Relaxed structures: Fe2Ga2S5

A uniaxial stress strained Fe2Ga2S5 along [11-20]. Positive strain is tensile. The atoms and the rest of the lattice relaxed, so that the only stress is the imposed one.

Fe2Ga2S5 (P-3m1), -1.2% uniaxial strain along [11-20], spin-polarized, not the ground state, relaxed in r2SCAN+rVV10:
{"group": "C2/m", "cell": {"a": 6.301, "b": 3.579, "c": 15.085, "beta": 90.14}, "sites": [["Fe", "4i", 0.1675, 0.5, 0.0951], ["Ga", "4i", 0.1689, 0.5, 0.6738], ["S", "2a", 0, 0, 0], ["S", "4i", 0.1633, 0.5, 0.8194], ["S", "4i", 0.1635, 0.5, 0.3944]]}

Fe2Ga2S5 (P-3m1), -1.2% uniaxial strain along [11-20], spin-polarized, not the ground state, relaxed in rVV10:
{"group": "C2/m", "cell": {"a": 6.352, "b": 3.607, "c": 15.099, "beta": 90.0}, "sites": [["Fe", "4i", 0.1723, 0.5, 0.9087], ["Ga", "4i", 0.1686, 0.5, 0.3263], ["S", "2a", 0, 0, 0], ["S", "4i", 0.1618, 0.5, 0.1773], ["S", "4i", 0.1633, 0.5, 0.6031]]}

Fe2Ga2S5 (P-3m1), +1.2% uniaxial strain along [11-20], spin-polarized, not the ground state, relaxed in r2SCAN+rVV10:
{"group": "C2/m", "cell": {"a": 6.247, "b": 3.666, "c": 15.012, "beta": 90.26}, "sites": [["Fe", "4i", 0.1668, 0.5, 0.9048], ["Ga", "4i", 0.1634, 0.5, 0.3266], ["S", "2a", 0, 0, 0], ["S", "4i", 0.1703, 0.5, 0.1802], ["S", "4i", 0.1705, 0.5, 0.6058]]}

Fe2Ga2S5 (P-3m1), +1.2% uniaxial strain along [11-20], spin-polarized, not the ground state, relaxed in rVV10:
{"group": "C2/m", "cell": {"a": 6.282, "b": 3.694, "c": 15.008, "beta": 90.3}, "sites": [["Fe", "4i", 0.152, 0.5, 0.0903], ["Ga", "4i", 0.1667, 0.5, 0.6739], ["S", "2a", 0, 0, 0], ["S", "4i", 0.1691, 0.5, 0.3964], ["S", "4i", 0.1806, 0.5, 0.8238]]}

Fe2Ga2S5 (P-3m1), +2.4% uniaxial strain along [11-20], spin-polarized, not the ground state, relaxed in rVV10:
{"group": "C2/m", "cell": {"a": 6.253, "b": 3.738, "c": 14.949, "beta": 90.24}, "sites": [["Fe", "4i", 0.1505, 0.5, 0.0891], ["Ga", "4i", 0.1633, 0.5, 0.6741], ["S", "2a", 0, 0, 0], ["S", "4i", 0.1736, 0.5, 0.396], ["S", "4i", 0.1839, 0.5, 0.8245]]}

Fe2Ga2S5 (P-3m1), +2.4% uniaxial strain along [11-20], other dimensions held, spin-polarized, not the ground state, relaxed in r2SCAN+rVV10:
{"group": "C2/m", "cell": {"a": 6.275, "b": 3.71, "c": 15.05, "beta": 90.0}, "sites": [["Fe", "4i", 0.1685, 0.5, 0.9052], ["Ga", "4i", 0.158, 0.5, 0.3252], ["S", "2a", 0, 0, 0], ["S", "4i", 0.1691, 0.5, 0.1789], ["S", "4i", 0.1771, 0.5, 0.6083]]}

Fe2Ga2S5 (P-3m1), +2.4% uniaxial strain along [11-20], other dimensions held, spin-polarized, not the ground state, relaxed in rVV10:
{"group": "C2/m", "cell": {"a": 6.323, "b": 3.738, "c": 15.068, "beta": 90.0}, "sites": [["Fe", "4i", 0.1549, 0.5, 0.9105], ["Ga", "4i", 0.1652, 0.5, 0.3246], ["S", "2a", 0, 0, 0], ["S", "4i", 0.17, 0.5, 0.6062], ["S", "4i", 0.1784, 0.5, 0.1751]]}
